Cd3PbSe4 (Pm-3m)

Cd3PbSe4 was modelled from BaO (Fm-3m) by replacing 75% of the Ba by Cd in an ordered pattern, then replacing O by Se, then replacing Ba by Pb.

We optimised the atoms and lattice with plane-wave PBE in VASP, keeping the symmetry. For comparison we relaxed it with the machine-learned potential PET-OMat-S.

Computing times, on virtual CPUs of a shared server
Method | k-points | One run
PBE (VASP) | 6×6×6 | 94 s on 1 CPU
PET-OMat-S | n/a | under 1 s on 1 CPU
One run is the wall time to compute the 8-atom cell from scratch, at fixed geometry with those k-points, plus any analysis of its bands, orbitals and charges, which differs between methods.

A machine-learned potential finds that this structure, once disturbed, distorts and gains at least 71 meV per atom. The density of states is a broadened average over interpolated bands, and can be 20% or more from the value at the Fermi level itself.

The crystal is cubic (Pm-3m). Its primitive cell in extended XYZ format, in Å:
8
Lattice="0 0 -5.8692 0 -5.8692 0 -5.8692 0 0" pbc="T T T"
Se -2.935 -2.935 -2.935
Se 0 0 -2.935
Se 0 -2.935 0
Se -2.935 0 0
Cd 0 0 0
Cd -2.935 -2.935 0
Cd -2.935 0 -2.935
Pb 0 -2.935 -2.935

Property | Method and value
Formation energy (eV/atom) | PBE gives −0.465, PET-OMat-S gives −0.467
Volume per atom (Å³) | PBE gives 25.27, PET-OMat-S gives 25.36
Bulk modulus (GPa) | PET-OMat-S gives 53
Density of states at E_F (states/eV per atom) | PBE gives 0.16

It has no band gap in PBE, and the states at the Fermi level are mainly Se p and Cd s.

At 0 K, PET-OMat-S finds it unstable, with imaginary vibration in a supercell of 64 atoms (down to 51i cm⁻¹).